Computed properties of TaMoRuCoRh4 (Amm2)

TaMoRuCoRh4 was derived from TaMoRuCo5 (Amm2; itself made from TaMoCo6 by substitution) by replacing 80% of the Co by Rh in an ordered pattern.

Structure relaxed by r2SCAN in a DFT program. Also run on that structure: the hybrid HISS+SOC. Relaxed separately: the hybrid HSE06.

Computing times, on virtual CPUs of a shared AMD EPYC server
Method | k-points | One run
r2SCAN | 10×9×9 | 3.4 min on 1 CPU
r2SCAN (second run) | 10×9×9 | 2.5 min on 1 CPU
HISS+SOC | 8×7×7 | 12 min on 16 CPUs
HSE06 | 8×7×7 | 2.7 min on 8 CPUs
One run is the wall time to compute the 8-atom cell from scratch, at fixed geometry with those k-points, plus any analysis of its bands, orbitals and charges, which differs between methods.

The properties listed below are for a state with no moment on Co. Bulk TaMoRuCoRh4 was computed without spin, since parallel spins gain little or nothing in it. At its relaxed geometry under PBEsol, an antiparallel start keeps its moments and ends about 5 meV per magnetic atom lower, which may be the k-mesh's error, so whether it is magnetic is left open. HSE06 tends to make a metal's bands too wide and its moments too large, so a GGA is often nearer to measurement. HISS+SOC tends to make a metal's bands too wide and its moments too large, so a GGA is often nearer to measurement. HISS is a doubly range-separated hybrid on PBE, with exact exchange only at middle range. The density of states is a broadened average over interpolated bands, and can be 20% or more from the value at the Fermi level itself.

Formation energy (eV/atom): r2SCAN gives −0.306, HSE06 gives −0.318
Volume per atom (Å³): r2SCAN gives 13.80, HSE06 gives 13.61
Density of states within 0.4 eV of E_F (states/eV per atom): r2SCAN gives 0.69, HSE06 gives 0.46, HISS+SOC gives 0.43

It has no band gap in r2SCAN, and the states at the Fermi level are mainly Rh d and Co d. It has none in HISS+SOC or HSE06 either.

At 0 K, the machine-learned potential MACE-MPA-0 finds no imaginary vibration in a supercell of 64 atoms. Its r2SCAN energy of mixing from TaMoRuCo5 and TaMoRuRh5 in the Amm2 structure is +19 meV/atom.

data_TaMoRuCoRh4
_symmetry_space_group_name_H-M 'Amm2'
_symmetry_Int_Tables_number 38
_cell_length_a 4.329
_cell_length_b 5.412
_cell_length_c 9.426
_cell_angle_alpha 90
_cell_angle_beta 90
_cell_angle_gamma 90
loop_
_atom_site_label
_atom_site_fract_x
_atom_site_fract_y
_atom_site_fract_z
Co1 0 0 0.8383
Rh1 0 0.246 0.082
Rh2 0.5 0.2548 0.4148
Mo1 0 0 0.3308
Ru1 0.5 0 0.166
Ta1 0.5 0 0.6713